Relaxed structures: Ba3ZrTi2O9

Shear strain was applied to Ba3ZrTi2O9 between [010] and [100]. The strain is the decrease of the right angle between them, in hundredths of a radian. Only the atoms relaxed in the strained cells.

Ba3ZrTi2O9 (Pmm2), unstable to distortion according to a learned potential, relaxed in PBE (Quantum ESPRESSO):
{"group": "Pmm2", "cell": {"a": 4.102, "b": 12.16, "c": 4.222}, "sites": [["Ba", "1d", 0.5, 0.5, 0.5934], ["Ba", "2h", 0.5, 0.1748, 0.5845], ["O", "1a", 0, 0, 0.5692], ["O", "1b", 0, 0.5, 0.0554], ["O", "1c", 0.5, 0, 0.0665], ["O", "2g", 0, 0.1764, 0.0603], ["O", "2g", 0, 0.3372, 0.539], ["O", "2h", 0.5, 0.3369, 0.0661], ["Ti", "2g", 0, 0.3374, 0.1101], ["Zr", "1a", 0, 0, 0.0756]]}
